Relaxed structures: VCo6Ge

In VCo6Ge, one Ge atom in 4 was replaced by Si or In. All runs used one cell of 32 atoms, in which the atoms and the lattice relaxed.

VCo6Ge (P4/mmm), spin-polarized, relaxed in r2SCAN+rVV10 (doubtful):
{"group": "P4/mmm", "cell": {"a": 3.533, "c": 7.208}, "sites": [["Co", "1b", 0, 0, 0.5], ["Co", "1c", 0.5, 0.5, 0], ["Co", "4i", 0, 0.5, 0.2457], ["Ge", "1d", 0.5, 0.5, 0.5], ["V", "1a", 0, 0, 0]]}

Si substituting for Ge in VCo6Ge (P4/mmm), 1 in 4, spin-polarized, relaxed in r2SCAN (doubtful):
{"group": "I4/mmm", "cell": {"a": 7.075, "c": 14.438}, "sites": [["Co", "4d", 0, 0.5, 0.25], ["Co", "4e", 0, 0, 0.2494], ["Co", "8h", 0.2458, 0.2458, 0.5], ["Co", "16n", 0, 0.2473, 0.3736], ["Co", "16n", 0, 0.2506, 0.1266], ["Ge", "2a", 0, 0, 0], ["Ge", "4c", 0, 0.5, 0], ["Si", "2b", 0, 0, 0.5], ["V", "8f", 0.25, 0.25, 0.25]]}

Si substituting for Ge in VCo6Ge (P4/mmm), 1 in 4, spin-polarized, relaxed in PBEsol:
{"group": "I4/mmm", "cell": {"a": 7.089, "c": 13.574}, "sites": [["Co", "4d", 0, 0.5, 0.25], ["Co", "4e", 0, 0, 0.2503], ["Co", "8h", 0.2463, 0.2463, 0], ["Co", "16n", 0, 0.2477, 0.1254], ["Co", "16n", 0, 0.2503, 0.3742], ["Ge", "2b", 0, 0, 0.5], ["Ge", "4c", 0, 0.5, 0], ["Si", "2a", 0, 0, 0], ["V", "8f", 0.25, 0.25, 0.25]]}

In substituting for Ge in VCo6Ge (P4/mmm), 1 in 4, spin-polarized, relaxed in r2SCAN (doubtful):
{"group": "I4/mmm", "cell": {"a": 7.131, "c": 14.668}, "sites": [["Co", "4d", 0, 0.5, 0.25], ["Co", "4e", 0, 0, 0.2465], ["Co", "8h", 0.2406, 0.2406, 0.5], ["Co", "16n", 0, 0.2477, 0.3702], ["Co", "16n", 0, 0.2573, 0.1289], ["Ge", "2b", 0, 0, 0.5], ["Ge", "4c", 0, 0.5, 0], ["In", "2a", 0, 0, 0], ["V", "8f", 0.25, 0.25, 0.25]]}

In substituting for Ge in VCo6Ge (P4/mmm), 1 in 4, spin-polarized, relaxed in PBEsol:
{"group": "I4/mmm", "cell": {"a": 7.136, "c": 13.743}, "sites": [["Co", "4d", 0, 0.5, 0.25], ["Co", "4e", 0, 0, 0.2516], ["Co", "8h", 0.2437, 0.2437, 0], ["Co", "16n", 0, 0.2489, 0.1276], ["Co", "16n", 0, 0.2568, 0.3706], ["Ge", "2a", 0, 0, 0], ["Ge", "4c", 0, 0.5, 0], ["In", "2b", 0, 0, 0.5], ["V", "8f", 0.25, 0.25, 0.25]]}

In substituting for Ge in VCo6Ge (P4/mmm), 1 in 4, spin-polarized, relaxed in r2SCAN+rVV10 (doubtful):
{"group": "I4/mmm", "cell": {"a": 7.108, "c": 14.584}, "sites": [["Co", "4d", 0, 0.5, 0.25], ["Co", "4e", 0, 0, 0.2465], ["Co", "8h", 0.2409, 0.2409, 0.5], ["Co", "16n", 0, 0.2477, 0.3704], ["Co", "16n", 0, 0.2573, 0.1289], ["Ge", "2b", 0, 0, 0.5], ["Ge", "4c", 0, 0.5, 0], ["In", "2a", 0, 0, 0], ["V", "8f", 0.25, 0.25, 0.25]]}
